Relaxed structures: Ba

Biaxial strain was applied to pure Ba in the (001) plane. Positive strain is tensile. The atoms and the rest of the lattice relaxed, so that the only stress is the imposed one.

Ba (Im-3m), relaxed in r2SCAN (our DFT code):
{"group": "Im-3m", "cell": {"a": 5.069}, "sites": [["Ba", "2a", 0, 0, 0]]}

Ba (Im-3m), relaxed in r2SCAN+D3(BJ)-ATM (our DFT code):
{"group": "Im-3m", "cell": {"a": 5.022}, "sites": [["Ba", "2a", 0, 0, 0]]}

Ba (Im-3m), relaxed in mBEEF (VASP):
{"group": "Im-3m", "cell": {"a": 5.112}, "sites": [["Ba", "2a", 0, 0, 0]]}

Ba (Im-3m), relaxed in HSE06 (our DFT code):
{"group": "Im-3m", "cell": {"a": 5.112}, "sites": [["Ba", "2a", 0, 0, 0]]}

Ba (Im-3m), relaxed in HSEsol (our DFT code):
{"group": "Im-3m", "cell": {"a": 5.008}, "sites": [["Ba", "2a", 0, 0, 0]]}

Ba (Im-3m), -3% biaxial strain in the (001) plane, relaxed in r2SCAN (our DFT code):
{"group": "I4/mmm", "cell": {"a": 4.917, "c": 5.239}, "sites": [["Ba", "2a", 0, 0, 0]]}

Ba (Im-3m), -3% biaxial strain in the (001) plane, relaxed in PBEsol (our DFT code):
{"group": "I4/mmm", "cell": {"a": 4.73, "c": 5.077}, "sites": [["Ba", "2a", 0, 0, 0]]}

Ba (Im-3m), -3% biaxial strain in the (001) plane, relaxed in LDA (GPAW):
{"group": "I4/mmm", "cell": {"a": 4.624, "c": 4.97}, "sites": [["Ba", "2a", 0, 0, 0]]}

Ba (Im-3m), -3% biaxial strain in the (001) plane, relaxed in r2SCAN+D3(BJ)-ATM (our DFT code):
{"group": "I4/mmm", "cell": {"a": 4.872, "c": 5.181}, "sites": [["Ba", "2a", 0, 0, 0]]}

Ba (Im-3m), -3% biaxial strain in the (001) plane, relaxed in mBEEF (VASP):
{"group": "I4/mmm", "cell": {"a": 4.958, "c": 5.33}, "sites": [["Ba", "2a", 0, 0, 0]]}

Ba (Im-3m), -3% biaxial strain in the (001) plane, relaxed in HSE06 (our DFT code):
{"group": "I4/mmm", "cell": {"a": 4.959, "c": 5.343}, "sites": [["Ba", "2a", 0, 0, 0]]}

Ba (Im-3m), -3% biaxial strain in the (001) plane, relaxed in HSEsol (our DFT code):
{"group": "I4/mmm", "cell": {"a": 4.858, "c": 5.222}, "sites": [["Ba", "2a", 0, 0, 0]]}

Ba (Im-3m), -1.5% biaxial strain in the (001) plane, relaxed in r2SCAN (our DFT code):
{"group": "I4/mmm", "cell": {"a": 4.993, "c": 5.146}, "sites": [["Ba", "2a", 0, 0, 0]]}

Ba (Im-3m), -1.5% biaxial strain in the (001) plane, relaxed in PBEsol (our DFT code):
{"group": "I4/mmm", "cell": {"a": 4.803, "c": 4.967}, "sites": [["Ba", "2a", 0, 0, 0]]}

Ba (Im-3m), -1.5% biaxial strain in the (001) plane, relaxed in LDA (GPAW):
{"group": "I4/mmm", "cell": {"a": 4.695, "c": 4.858}, "sites": [["Ba", "2a", 0, 0, 0]]}

Ba (Im-3m), -1.5% biaxial strain in the (001) plane, relaxed in r2SCAN+D3(BJ)-ATM (our DFT code):
{"group": "I4/mmm", "cell": {"a": 4.947, "c": 5.094}, "sites": [["Ba", "2a", 0, 0, 0]]}

Ba (Im-3m), -1.5% biaxial strain in the (001) plane, relaxed in mBEEF (VASP):
{"group": "I4/mmm", "cell": {"a": 5.034, "c": 5.203}, "sites": [["Ba", "2a", 0, 0, 0]]}

Ba (Im-3m), -1.5% biaxial strain in the (001) plane, relaxed in HSE06 (our DFT code):
{"group": "I4/mmm", "cell": {"a": 5.036, "c": 5.217}, "sites": [["Ba", "2a", 0, 0, 0]]}

Ba (Im-3m), -1.5% biaxial strain in the (001) plane, relaxed in HSEsol (our DFT code):
{"group": "I4/mmm", "cell": {"a": 4.933, "c": 5.106}, "sites": [["Ba", "2a", 0, 0, 0]]}

Ba (Im-3m), +1.5% biaxial strain in the (001) plane, relaxed in r2SCAN (our DFT code):
{"group": "I4/mmm", "cell": {"a": 5.145, "c": 5.003}, "sites": [["Ba", "2a", 0, 0, 0]]}

Ba (Im-3m), +1.5% biaxial strain in the (001) plane, relaxed in PBEsol (our DFT code):
{"group": "I4/mmm", "cell": {"a": 4.949, "c": 4.798}, "sites": [["Ba", "2a", 0, 0, 0]]}

Ba (Im-3m), +1.5% biaxial strain in the (001) plane, relaxed in LDA (GPAW):
{"group": "I4/mmm", "cell": {"a": 4.838, "c": 4.687}, "sites": [["Ba", "2a", 0, 0, 0]]}

Ba (Im-3m), +1.5% biaxial strain in the (001) plane, relaxed in r2SCAN+D3(BJ)-ATM (our DFT code):
{"group": "I4/mmm", "cell": {"a": 5.098, "c": 4.959}, "sites": [["Ba", "2a", 0, 0, 0]]}

Ba (Im-3m), +1.5% biaxial strain in the (001) plane, relaxed in mBEEF (VASP):
{"group": "I4/mmm", "cell": {"a": 5.188, "c": 5.037}, "sites": [["Ba", "2a", 0, 0, 0]]}

Ba (Im-3m), +1.5% biaxial strain in the (001) plane, relaxed in HSE06 (our DFT code):
{"group": "I4/mmm", "cell": {"a": 5.189, "c": 5.025}, "sites": [["Ba", "2a", 0, 0, 0]]}

Ba (Im-3m), +1.5% biaxial strain in the (001) plane, relaxed in HSEsol (our DFT code):
{"group": "I4/mmm", "cell": {"a": 5.083, "c": 4.926}, "sites": [["Ba", "2a", 0, 0, 0]]}

Ba (Im-3m), +3% biaxial strain in the (001) plane, relaxed in r2SCAN (our DFT code):
{"group": "I4/mmm", "cell": {"a": 5.221, "c": 4.941}, "sites": [["Ba", "2a", 0, 0, 0]]}

Ba (Im-3m), +3% biaxial strain in the (001) plane, relaxed in PBEsol (our DFT code):
{"group": "I4/mmm", "cell": {"a": 5.022, "c": 4.728}, "sites": [["Ba", "2a", 0, 0, 0]]}

Ba (Im-3m), +3% biaxial strain in the (001) plane, relaxed in LDA (GPAW):
{"group": "I4/mmm", "cell": {"a": 4.91, "c": 4.614}, "sites": [["Ba", "2a", 0, 0, 0]]}

Ba (Im-3m), +3% biaxial strain in the (001) plane, relaxed in r2SCAN+D3(BJ)-ATM (our DFT code):
{"group": "I4/mmm", "cell": {"a": 5.173, "c": 4.901}, "sites": [["Ba", "2a", 0, 0, 0]]}

Ba (Im-3m), +3% biaxial strain in the (001) plane, relaxed in mBEEF (VASP):
{"group": "I4/mmm", "cell": {"a": 5.264, "c": 4.972}, "sites": [["Ba", "2a", 0, 0, 0]]}

Ba (Im-3m), +3% biaxial strain in the (001) plane, relaxed in HSE06 (our DFT code):
{"group": "I4/mmm", "cell": {"a": 5.266, "c": 4.952}, "sites": [["Ba", "2a", 0, 0, 0]]}

Ba (Im-3m), +3% biaxial strain in the (001) plane, relaxed in HSEsol (our DFT code):
{"group": "I4/mmm", "cell": {"a": 5.159, "c": 4.854}, "sites": [["Ba", "2a", 0, 0, 0]]}

Ba (Im-3m), +3% biaxial strain in the (001) plane, other dimensions held, relaxed in r2SCAN (our DFT code):
{"group": "I4/mmm", "cell": {"a": 5.221, "c": 5.069}, "sites": [["Ba", "2a", 0, 0, 0]]}

Ba (Im-3m), +3% biaxial strain in the (001) plane, other dimensions held, relaxed in PBEsol (our DFT code):
{"group": "I4/mmm", "cell": {"a": 5.022, "c": 4.876}, "sites": [["Ba", "2a", 0, 0, 0]]}

Ba (Im-3m), +3% biaxial strain in the (001) plane, other dimensions held, relaxed in LDA (GPAW):
{"group": "I4/mmm", "cell": {"a": 4.91, "c": 4.767}, "sites": [["Ba", "2a", 0, 0, 0]]}

Ba (Im-3m), +3% biaxial strain in the (001) plane, other dimensions held, relaxed in r2SCAN+D3(BJ)-ATM (our DFT code):
{"group": "I4/mmm", "cell": {"a": 5.173, "c": 5.022}, "sites": [["Ba", "2a", 0, 0, 0]]}

Ba (Im-3m), +3% biaxial strain in the (001) plane, other dimensions held, relaxed in mBEEF (VASP):
{"group": "I4/mmm", "cell": {"a": 5.264, "c": 5.111}, "sites": [["Ba", "2a", 0, 0, 0]]}

Ba (Im-3m), +3% biaxial strain in the (001) plane, other dimensions held, relaxed in HSE06 (our DFT code):
{"group": "I4/mmm", "cell": {"a": 5.266, "c": 5.113}, "sites": [["Ba", "2a", 0, 0, 0]]}

Ba (Im-3m), +3% biaxial strain in the (001) plane, other dimensions held, relaxed in HSEsol (our DFT code):
{"group": "I4/mmm", "cell": {"a": 5.159, "c": 5.008}, "sites": [["Ba", "2a", 0, 0, 0]]}
